Relaxed structures: BaTiO3

Hydrostatic pressure was applied to BaTiO3. The atoms and the lattice relaxed at each pressure.

BaTiO3 (Amm2), at 3 GPa, relaxed in PBE (VASP):
{"group": "Amm2", "cell": {"a": 3.978, "b": 5.733, "c": 5.764}, "sites": [["Ba", "2a", 0, 0, 0.9872], ["O", "2a", 0, 0, 0.4695], ["O", "4e", 0.5, 0.2436, 0.7168], ["Ti", "2b", 0.5, 0, 0.5028]]}

BaTiO3 (Amm2), at 6 GPa, relaxed in PBE (VASP):
{"group": "Amm2", "cell": {"a": 3.968, "b": 5.677, "c": 5.696}, "sites": [["Ba", "2a", 0, 0, 0.985], ["O", "2a", 0, 0, 0.4714], ["O", "4e", 0.5, 0.2457, 0.719], ["Ti", "2b", 0.5, 0, 0.4985]]}

BaTiO3 (Amm2), at 9 GPa, relaxed in PBE (VASP):
{"group": "Amm2", "cell": {"a": 3.956, "b": 5.631, "c": 5.642}, "sites": [["Ba", "2a", 0, 0, 0.9833], ["O", "2a", 0, 0, 0.473], ["O", "4e", 0.5, 0.2472, 0.7212], ["Ti", "2b", 0.5, 0, 0.4943]]}
